Relaxed structures: KSrRhF6

Biaxial strain was applied to KSrRhF6 in the (11-20) plane. Positive strain is tensile. Indices refer to the conventional cell of the ordered crystal (P312). The atoms and the rest of the lattice relaxed, so that the only stress is the imposed one.

KSrRhF6 (P312), relaxed in r2SCAN+D3(BJ)-ATM (our DFT code):
{"group": "P312", "cell": {"a": 5.835, "c": 5.015}, "sites": [["F", "6l", 0.4004, 0.0458, 0.7681], ["K", "1a", 0, 0, 0], ["Rh", "1e", "2/3", "1/3", 0], ["Sr", "1d", "1/3", "2/3", 0.5]]}

KSrRhF6 (P312), relaxed in LDA (SIESTA):
{"group": "P312", "cell": {"a": 5.758, "c": 4.863}, "sites": [["F", "6l", 0.3975, 0.0467, 0.7641], ["K", "1a", 0, 0, 0], ["Rh", "1e", "2/3", "1/3", 0], ["Sr", "1d", "1/3", "2/3", 0.5]]}

KSrRhF6 (P312), +0.5% biaxial strain in the (11-20) plane, relaxed in r2SCAN (our DFT code):
{"group": "C2", "cell": {"a": 5.808, "b": 10.171, "c": 5.07, "beta": 90.02}, "sites": [["F", "4c", 0.1204, 0.4768, 0.7689], ["F", "4c", 0.1534, 0.2008, 0.7691], ["F", "4c", 0.2212, 0.8222, 0.7707], ["K", "2a", 0, 0.0007, 0], ["Rh", "2a", 0, 0.3334, 0], ["Sr", "2b", 0, 0.6665, 0.5]]}

KSrRhF6 (P312), +0.5% biaxial strain in the (11-20) plane, relaxed in PBEsol (our DFT code):
{"group": "C2", "cell": {"a": 5.765, "b": 10.095, "c": 5.082, "beta": 90.02}, "sites": [["F", "4c", 0.1203, 0.477, 0.7688], ["F", "4c", 0.1539, 0.2007, 0.7691], ["F", "4c", 0.2212, 0.8221, 0.7702], ["K", "2a", 0, 0.0006, 0], ["Rh", "2a", 0, 0.3334, 0], ["Sr", "2b", 0, 0.6665, 0.5]]}

KSrRhF6 (P312), +0.5% biaxial strain in the (11-20) plane, relaxed in LDA (SIESTA):
{"group": "C2", "cell": {"a": 5.721, "b": 10.022, "c": 4.887, "beta": 90.02}, "sites": [["F", "4c", 0.1241, 0.4763, 0.7639], ["F", "4c", 0.1506, 0.1991, 0.764], ["F", "4c", 0.2199, 0.8243, 0.7659], ["K", "2a", 0, 0.0007, 0], ["Rh", "2a", 0, 0.3334, 0], ["Sr", "2b", 0, 0.6665, 0.5]]}

KSrRhF6 (P312), +1% biaxial strain in the (11-20) plane, relaxed in r2SCAN (our DFT code):
{"group": "C2", "cell": {"a": 5.773, "b": 10.222, "c": 5.095, "beta": 90.05}, "sites": [["F", "4c", 0.1187, 0.4764, 0.7687], ["F", "4c", 0.1522, 0.2011, 0.7691], ["F", "4c", 0.2191, 0.8219, 0.7724], ["K", "2a", 0, 0.0013, 0], ["Rh", "2a", 0, 0.3334, 0], ["Sr", "2b", 0, 0.6664, 0.5]]}

KSrRhF6 (P312), +1% biaxial strain in the (11-20) plane, relaxed in PBEsol (our DFT code):
{"group": "C2", "cell": {"a": 5.731, "b": 10.145, "c": 5.107, "beta": 90.04}, "sites": [["F", "4c", 0.1187, 0.4767, 0.7687], ["F", "4c", 0.1527, 0.201, 0.7692], ["F", "4c", 0.2192, 0.8218, 0.7717], ["K", "2a", 0, 0.0012, 0], ["Rh", "2a", 0, 0.3334, 0], ["Sr", "2b", 0, 0.6664, 0.5]]}

KSrRhF6 (P312), +1% biaxial strain in the (11-20) plane, relaxed in LDA (SIESTA):
{"group": "C2", "cell": {"a": 5.681, "b": 10.072, "c": 4.911, "beta": 90.05}, "sites": [["F", "4c", 0.1221, 0.476, 0.7636], ["F", "4c", 0.1489, 0.1994, 0.7636], ["F", "4c", 0.2173, 0.824, 0.7679], ["K", "2a", 0, 0.0015, 0], ["Rh", "2a", 0, 0.3334, 0], ["Sr", "2b", 0, 0.6663, 0.5]]}

KSrRhF6 (P312), +1.5% biaxial strain in the (11-20) plane, relaxed in r2SCAN (our DFT code):
{"group": "C2", "cell": {"a": 5.737, "b": 10.273, "c": 5.121, "beta": 90.08}, "sites": [["F", "4c", 0.117, 0.4761, 0.7686], ["F", "4c", 0.1509, 0.2015, 0.7691], ["F", "4c", 0.2169, 0.8216, 0.774], ["K", "2a", 0, 0.002, 0], ["Rh", "2a", 0, 0.3334, 0], ["Sr", "2b", 0, 0.6663, 0.5]]}

KSrRhF6 (P312), +1.5% biaxial strain in the (11-20) plane, relaxed in PBEsol (our DFT code):
{"group": "C2", "cell": {"a": 5.697, "b": 10.196, "c": 5.132, "beta": 90.07}, "sites": [["F", "4c", 0.1171, 0.4763, 0.7687], ["F", "4c", 0.1514, 0.2013, 0.7693], ["F", "4c", 0.2171, 0.8216, 0.7732], ["K", "2a", 0, 0.0018, 0], ["Rh", "2a", 0, 0.3334, 0], ["Sr", "2b", 0, 0.6664, 0.5]]}

KSrRhF6 (P312), +1.5% biaxial strain in the (11-20) plane, relaxed in r2SCAN+D3(BJ)-ATM (our DFT code):
{"group": "C2", "cell": {"a": 5.727, "b": 10.258, "c": 5.09, "beta": 90.08}, "sites": [["F", "4c", 0.1174, 0.4761, 0.7676], ["F", "4c", 0.1505, 0.2012, 0.7681], ["F", "4c", 0.2165, 0.8218, 0.7731], ["K", "2a", 0, 0.002, 0], ["Rh", "2a", 0, 0.3334, 0], ["Sr", "2b", 0, 0.6662, 0.5]]}

KSrRhF6 (P312), +1.5% biaxial strain in the (11-20) plane, relaxed in LDA (SIESTA):
{"group": "C2", "cell": {"a": 5.642, "b": 10.122, "c": 4.936, "beta": 90.08}, "sites": [["F", "4c", 0.1202, 0.4757, 0.7634], ["F", "4c", 0.1472, 0.1997, 0.7635], ["F", "4c", 0.2148, 0.8237, 0.7697], ["K", "2a", 0, 0.0021, 0], ["Rh", "2a", 0, 0.3335, 0], ["Sr", "2b", 0, 0.6661, 0.5]]}

KSrRhF6 (P312), +1.5% biaxial strain in the (11-20) plane, other dimensions held, relaxed in r2SCAN (our DFT code):
{"group": "C2", "cell": {"a": 5.843, "b": 10.273, "c": 5.121, "beta": 90.0}, "sites": [["F", "4c", 0.1189, 0.4764, 0.771], ["F", "4c", 0.1534, 0.2015, 0.7713], ["F", "4c", 0.2216, 0.8216, 0.7732], ["K", "2a", 0, 0.0008, 0], ["Rh", "2a", 0, 0.3334, 0], ["Sr", "2b", 0, 0.6666, 0.5]]}

KSrRhF6 (P312), +1.5% biaxial strain in the (11-20) plane, other dimensions held, relaxed in PBEsol (our DFT code):
{"group": "C2", "cell": {"a": 5.799, "b": 10.196, "c": 5.132, "beta": 90.0}, "sites": [["F", "4c", 0.1189, 0.4766, 0.7709], ["F", "4c", 0.1538, 0.2014, 0.7713], ["F", "4c", 0.2215, 0.8216, 0.7728], ["K", "2a", 0, 0.0007, 0], ["Rh", "2a", 0, 0.3334, 0], ["Sr", "2b", 0, 0.6666, 0.5]]}

KSrRhF6 (P312), +1.5% biaxial strain in the (11-20) plane, other dimensions held, relaxed in LDA (SIESTA):
{"group": "C2", "cell": {"a": 5.758, "b": 10.122, "c": 4.936, "beta": 90.0}, "sites": [["F", "4c", 0.1224, 0.4762, 0.7663], ["F", "4c", 0.1508, 0.1998, 0.7667], ["F", "4c", 0.2202, 0.8236, 0.7686], ["K", "2a", 0, 0.0007, 0], ["Rh", "2a", 0, 0.3334, 0], ["Sr", "2b", 0, 0.6665, 0.5]]}
